Crystal record: FeGaIn (Pmmm)

FeGaIn was derived from FeGaAl (Pmmm) by replacing Al by In.

Structure relaxed by PBEsol in the program VASP. Also run on that structure: rMS-RPBEl (VASP). Relaxed separately: the machine-learned potential MACE-MPA-0 and r2SCAN (GPAW).

Computing times, on virtual CPUs of a shared Intel Xeon server
Method | k-points | One run
PBEsol (VASP) | 15×10×10 | not given
rMS-RPBEl (VASP) | 15×10×10 | not given
r2SCAN (GPAW) | 15×10×10 | 3.6 min on 8 CPUs
RPA@r2SCAN (VASP) | n/a | not given
MACE-MPA-0 | n/a | under 1 s on 1 CPU
PBEsol+DMFT (w2dynamics) | 16×12×10 | not given
One run is the wall time to compute the 3-atom cell from scratch, at fixed geometry with those k-points, plus any analysis of its bands, orbitals and charges, which differs between methods. The RPA's time for a cell covers about twenty starts of its program, on the primitive cell and several k-meshes, which count as one run. DMFT's k-points and times are for primitive cells, which can have fewer atoms, and one run covers its bands and all the iterations of its loop.

The Fermi velocity is from interpolated bands, which at times puts it 10 to 20% too low. rMS-RPBEl is a regularised meta-GGA “made simple”, meant for molecules on metals. The density of states is a broadened average over interpolated bands, and can be 20% or more from the value at the Fermi level itself. The spins were started parallel, and another order may lie lower. A review of the runs doubts the formation energy from RPA@r2SCAN (VASP), as a missing or small moment may come from starting with too little spin, or none.

The crystal is orthorhombic (Pmmm). Its primitive cell in POSCAR format:
FeGaIn
1.0
2.7929 0 0
0 4.015 0
0 0 4.4596
In Fe Ga
1 1 1
Direct
0.5 0 0.5
0 0 0
0.5 0.5 0

Property | PBEsol | MACE-MPA-0 | rMS-RPBEl | r2SCAN
Formation energy (eV/atom) | −0.044 | −0.021 | n/a | n/a
Spin moment per atom (μB) | 0.03 | n/a | 0.49 | 0.64
Volume per atom (Å³) | 16.67 | 17.54 | n/a | n/a
Bulk modulus (GPa) | n/a | 85 | n/a | n/a
Density of states at E_F (states/eV per atom) | 0.74 | n/a | 0.55 | 0.44
Mean Fermi velocity (10⁵ m/s) | 4.0 | n/a | 4.6 | 5.0

It has no band gap in PBEsol, and the states at the Fermi level are mainly Fe d. In GPAW, PBEsol gives a spin moment per atom of 0.09 μB. Dynamical mean-field theory (PBEsol+DMFT in w2dynamics; U = 6.6 eV and J = 0.82 eV on Fe d) describes the paramagnet at 600 K. Such results depend on U and J. The paramagnet is a Fermi liquid. It has a mass enhancement of 1.7 and no large unscreened d moment.

At 0 K, MACE-MPA-0 finds it unstable, with imaginary vibration in a supercell of 48 atoms (down to 33i cm⁻¹). The RPA's numerical error is about 5 meV per atom in a crystal with a clear gap and 15 in one without, or at times three times that, so it doesn't resolve smaller differences. Its formation energies count from magnetic elements whose own energies can be 0.1 to 0.2 eV per atom off. In RPA@r2SCAN (VASP), at the PBEsol geometry and so with some strain energy, this crystal's formation energy from the elements is −0.016 eV/atom.